Relaxed structures: Bi2Te2S

One point defect at a time was put into a sheet of Bi2Te2S: Te-on-Bi antisite; Te vacancy. The perfect cell has 35 atoms. Its lattice was held, and the atoms relaxed.

A neutral Te-on-Bi antisite in a sheet of Bi2Te2S, 35-atom cell, spin-polarized, relaxed in PBE (VASP):
35
Lattice="-10.715 3.7118 0 2.143 -11.1354 0 0 0 20.0076" pbc="T T F"
Te 0.013 -9.902 6.48
Te -6.429 -6.186 6.493
Te -2.163 -6.172 6.477
Te -8.575 -2.499 6.477
Te -4.296 -2.484 6.48
Te 0.022 -2.465 6.477
Te -6.432 1.251 6.48
Bi -2.156 -8.641 8.246
Bi 0 -4.949 8.244
Bi -6.44 -1.258 8.246
Bi -2.119 -1.236 8.246
Bi -8.573 -4.962 8.273
Bi -4.297 -4.942 8.273
Bi -8.56 2.48 8.273
S -4.269 -7.429 10.035
S -0.008 -7.417 10.015
S -6.433 -3.694 10.035
S -2.134 -3.708 10.015
S -8.573 -0.01 10.015
S -4.286 0 10.026
S -0.013 -0.012 10.035
Bi -0.013 -9.929 11.724
Bi -2.112 -6.21 11.729
Bi -0.036 -2.489 11.729
Bi -8.567 -2.436 11.729
Bi -4.306 -2.448 11.724
Bi -6.396 1.242 11.724
Te -6.429 -6.186 11.833
Te -2.128 -8.661 13.538
Te -8.536 -4.966 13.477
Te -4.319 -4.972 13.477
Te -6.436 -1.225 13.538
Te -2.15 -1.25 13.538
Te -8.575 2.514 13.477
Te 0 -4.949 13.556

A neutral Te vacancy in a sheet of Bi2Te2S, 35-atom cell, relaxed in PBE (VASP):
34
Lattice="-10.715 3.7118 0 2.143 -11.1354 0 0 0 20.0076" pbc="T T F"
Te -8.6 -2.464 6.427
Te -0.035 -9.924 6.453
Te -6.422 -6.197 6.467
Te -2.196 -6.204 6.478
Te -4.274 -2.504 6.47
Te -0.014 -2.483 6.482
Te -6.441 1.237 6.487
Bi -0.034 -4.982 8.224
Bi -8.629 -4.912 8.189
Bi -8.563 2.519 8.209
Bi -2.176 -8.675 8.313
Bi -4.275 -4.967 8.308
Bi -6.393 -1.258 8.274
Bi -2.184 -1.239 8.26
S -4.284 -7.448 10.001
S 0.02 -7.427 9.986
S -6.473 -3.68 10.002
S -2.177 -3.724 10.006
S -4.345 -0.011 9.983
S -0.022 0.008 9.996
S -8.562 -0.199 10.129
Bi -8.573 -2.41 11.665
Bi 0.344 -9.805 11.799
Bi -2.226 -6.183 11.809
Bi -6.767 -6.116 11.799
Bi -4.302 -2.456 11.79
Bi -0.026 -2.501 11.823
Bi -6.355 1.283 11.814
Te -2.03 -8.662 13.544
Te -4.422 -4.956 13.526
Te -2.117 -1.175 13.537
Te -8.614 2.533 13.53
Te -0.023 -4.968 13.559
Te -6.45 -1.233 13.557
